Relaxed structures: BaSrCr2O6

In BaSrCr2O6, one Cr atom in 8 was replaced by V, Ta or W. All runs used one cell of 40 atoms, in which the atoms and the lattice relaxed.

BaSrCr2O6 (Fm-3m), spin-polarized, relaxed in PBEsol (VASP):
{"group": "Fm-3m", "cell": {"a": 7.68}, "sites": [["Ba", "4b", 0, 0, 0.5], ["Cr", "8c", 0.25, 0.25, 0.25], ["O", "24d", 0, 0.25, 0.25], ["Sr", "4a", 0, 0, 0]]}

V substituting for Cr in BaSrCr2O6 (Fm-3m), 1 in 8, spin-polarized, relaxed in PBEsol (VASP):
{"group": "P-43m", "cell": {"a": 7.691}, "sites": [["Ba", "4e", 0.2507, 0.2507, 0.7493], ["Cr", "1b", 0.5, 0.5, 0.5], ["Cr", "3c", 0, 0.5, 0.5], ["Cr", "3d", 0, 0, 0.5], ["O", "6f", 0, 0, 0.2471], ["O", "6g", 0.2493, 0.5, 0.5], ["O", "12h", 0, 0.2481, 0.5], ["Sr", "4e", 0.2512, 0.2512, 0.2512], ["V", "1a", 0, 0, 0]]}

Ta substituting for Cr in BaSrCr2O6 (Fm-3m), 1 in 8, spin-polarized, relaxed in PBEsol (VASP):
{"group": "P-43m", "cell": {"a": 7.748}, "sites": [["Ba", "4e", 0.2532, 0.2532, 0.7468], ["Cr", "1b", 0.5, 0.5, 0.5], ["Cr", "3c", 0, 0.5, 0.5], ["Cr", "3d", 0, 0, 0.5], ["O", "6f", 0, 0, 0.2538], ["O", "6g", 0.2495, 0.5, 0.5], ["O", "12h", 0, 0.2478, 0.5], ["Sr", "4e", 0.2553, 0.2553, 0.2553], ["Ta", "1a", 0, 0, 0]]}

W substituting for Cr in BaSrCr2O6 (Fm-3m), 1 in 8, spin-polarized, relaxed in PBEsol (VASP):
{"group": "P-43m", "cell": {"a": 7.744}, "sites": [["Ba", "4e", 0.2539, 0.2539, 0.7461], ["Cr", "1b", 0.5, 0.5, 0.5], ["Cr", "3c", 0, 0.5, 0.5], ["Cr", "3d", 0, 0, 0.5], ["O", "6f", 0, 0, 0.2481], ["O", "6g", 0.2494, 0.5, 0.5], ["O", "12h", 0, 0.2476, 0.5], ["Sr", "4e", 0.2571, 0.2571, 0.2571], ["W", "1a", 0, 0, 0]]}
